Hf2CSe (P63/mmc)

The starting structure is a calculated one, made by putting other elements into a structure from the Materials Project or the Crystallography Open Database and relaxing it with the learned potential PET-OMat.

Method
Our DFT code relaxed the cell in r2SCAN, with our DFT code's soft PAW datasets, plane waves to 500 eV, Gaussian smearing of 0.1 eV. A copy was also relaxed with PBEsol (our DFT code) and the machine-learned potential PET-MAD-S 1.6.

Computing times, on virtual CPUs of a shared AMD EPYC server
Method | k-points | One run
r2SCAN (our DFT code) | 12×12×3 | 46 s on 1 CPU
r2SCAN (VASP) | 12×12×3 | not given
PBEsol (our DFT code) | 12×12×3 | 33 s on 1 CPU
r2SCAN+SOC (our DFT code) | 12×12×3 | 50 s on 2 CPUs
r2SCAN-L (VASP) | 12×12×3 | not given
HSE06 (our DFT code) | 11×11×3 | 32 s on 8 CPUs
HSEsol (our DFT code) | 11×11×3 | 29 s on 8 CPUs
PET-MAD-S 1.6 | n/a | under 1 s on 1 CPU
One run is the wall time to compute the 8-atom cell from scratch, at fixed geometry with those k-points, plus any analysis of its bands, orbitals and charges, which differs between methods.

The formation energy's elemental references include diamond-cubic C. The density of states is a broadened average over interpolated bands, and can be 20% or more from the value at the Fermi level itself.

Properties
Property | r2SCAN | PBEsol | PET-MAD-S 1.6
Formation energy (eV/atom) | −1.337 | −1.256 | −1.335
Volume per atom (Å³) | 15.85 | 15.44 | 15.78
Bulk modulus (GPa) | n/a | 174 | 154
Density of states at E_F (states/eV per atom) | 0.17 | 0.17 | n/a
Shear modulus (GPa) | n/a | 124 | 121
Debye temperature from elasticity (K) | n/a | 424 | 419

It has no band gap in r2SCAN, and the states at the Fermi level are mainly Hf d. It has none in HSE06 or HSEsol either.

Experiment
The measured lattice constant a is 3.4204 Å at 303 K (Wang et al., 2021), while r2SCAN gives 3.435 Å. The measured lattice constant c is 12.3841 Å at 303 K (Wang et al., 2021), while r2SCAN gives 12.412 Å.

Stability
At 0 K, PBEsol finds no imaginary vibration at the zone centre.

Structure
The crystal is hexagonal (P63/mmc). Its primitive cell in extended XYZ format, in Å:
8
Lattice="3.4349 0 0 -1.7174 2.9747 0 0 0 12.4116" pbc="T T T"
C 0 0 0
C 0 0 6.206
Se 0 1.983 3.103
Se 1.717 0.992 9.309
Hf 0 1.983 7.378
Hf 1.717 0.992 5.034
Hf 1.717 0.992 1.172
Hf 0 1.983 11.239